Relaxed structures: AlB7N8

Hydrostatic pressure was applied to AlB7N8. The atoms and the lattice relaxed at each pressure.

AlB7N8 (Imm2), unstable to distortion according to a learned potential, relaxed in LDA (CP2K):
{"group": "Imm2", "cell": {"a": 2.557, "b": 25.685, "c": 4.49}, "sites": [["Al", "2b", 0, 0.5, 0.665], ["B", "2a", 0, 0, 0.6727], ["B", "4d", 0, 0.1239, 0.9965], ["B", "4d", 0, 0.25, 0.6667], ["B", "4d", 0, 0.3763, 0.9979], ["N", "2a", 0, 0, 0.3767], ["N", "2b", 0, 0.5, 0.3045], ["N", "4d", 0, 0.1243, 0.6646], ["N", "4d", 0, 0.25, 0.334], ["N", "4d", 0, 0.3766, 0.6643]]}

AlB7N8 (Imm2), at 1.5 GPa, relaxed in PBE+D3(BJ) (VASP):
{"group": "Imm2", "cell": {"a": 2.573, "b": 24.963, "c": 4.525}, "sites": [["Al", "2b", 0, 0.5, 0.3355], ["B", "2a", 0, 0, 0.3273], ["B", "4d", 0, 0.1237, 0.0046], ["B", "4d", 0, 0.2499, 0.3315], ["B", "4d", 0, 0.3765, 0.0027], ["N", "2a", 0, 0, 0.6211], ["N", "2b", 0, 0.5, 0.6973], ["N", "4d", 0, 0.1243, 0.3363], ["N", "4d", 0, 0.25, 0.6643], ["N", "4d", 0, 0.3768, 0.3366]]}

AlB7N8 (Imm2), at 1.5 GPa, relaxed in LDA (CP2K):
{"group": "Imm2", "cell": {"a": 2.553, "b": 24.704, "c": 4.485}, "sites": [["Al", "2b", 0, 0.5, 0.3352], ["B", "2a", 0, 0, 0.3274], ["B", "4d", 0, 0.1242, 0.0037], ["B", "4d", 0, 0.2499, 0.3332], ["B", "4d", 0, 0.376, 0.002], ["N", "2a", 0, 0, 0.6234], ["N", "2b", 0, 0.5, 0.6957], ["N", "4d", 0, 0.1247, 0.3354], ["N", "4d", 0, 0.25, 0.6659], ["N", "4d", 0, 0.3764, 0.3357]]}

AlB7N8 (Imm2), at 3 GPa, relaxed in PBE+D3(BJ) (VASP):
{"group": "Imm2", "cell": {"a": 2.569, "b": 24.279, "c": 4.519}, "sites": [["Al", "2b", 0, 0.5, 0.6636], ["B", "2a", 0, 0, 0.6719], ["B", "4d", 0, 0.124, 0.9951], ["B", "4d", 0, 0.2499, 0.6697], ["B", "4d", 0, 0.3763, 0.9971], ["N", "2a", 0, 0, 0.3782], ["N", "2b", 0, 0.5, 0.3018], ["N", "4d", 0, 0.1246, 0.6636], ["N", "4d", 0, 0.25, 0.3369], ["N", "4d", 0, 0.3767, 0.6632]]}

AlB7N8 (Imm2), at 3 GPa, relaxed in LDA (CP2K):
{"group": "Imm2", "cell": {"a": 2.55, "b": 24.033, "c": 4.479}, "sites": [["Al", "2b", 0, 0.5, 0.3354], ["B", "2a", 0, 0, 0.3274], ["B", "4d", 0, 0.1243, 0.0038], ["B", "4d", 0, 0.2499, 0.3331], ["B", "4d", 0, 0.376, 0.0019], ["N", "2a", 0, 0, 0.6234], ["N", "2b", 0, 0.5, 0.6958], ["N", "4d", 0, 0.1249, 0.3354], ["N", "4d", 0, 0.25, 0.6658], ["N", "4d", 0, 0.3764, 0.3357]]}

AlB7N8 (Imm2), at 6 GPa, relaxed in PBE+D3(BJ) (VASP):
{"group": "Imm2", "cell": {"a": 2.562, "b": 23.313, "c": 4.509}, "sites": [["Al", "2b", 0, 0.5, 0.3361], ["B", "2a", 0, 0, 0.3275], ["B", "4d", 0, 0.1242, 0.0051], ["B", "4d", 0, 0.2499, 0.3308], ["B", "4d", 0, 0.3761, 0.0027], ["N", "2a", 0, 0, 0.6212], ["N", "2b", 0, 0.5, 0.6978], ["N", "4d", 0, 0.125, 0.3363], ["N", "4d", 0, 0.2499, 0.6636], ["N", "4d", 0, 0.3766, 0.3368]]}

AlB7N8 (Imm2), at 6 GPa, relaxed in LDA (CP2K):
{"group": "Imm2", "cell": {"a": 2.544, "b": 23.089, "c": 4.47}, "sites": [["Al", "2b", 0, 0.5, 0.6644], ["B", "2a", 0, 0, 0.6726], ["B", "4d", 0, 0.1244, 0.9958], ["B", "4d", 0, 0.2499, 0.6674], ["B", "4d", 0, 0.3759, 0.998], ["N", "2a", 0, 0, 0.3766], ["N", "2b", 0, 0.5, 0.304], ["N", "4d", 0, 0.1252, 0.6645], ["N", "4d", 0, 0.2499, 0.3347], ["N", "4d", 0, 0.3764, 0.6641]]}
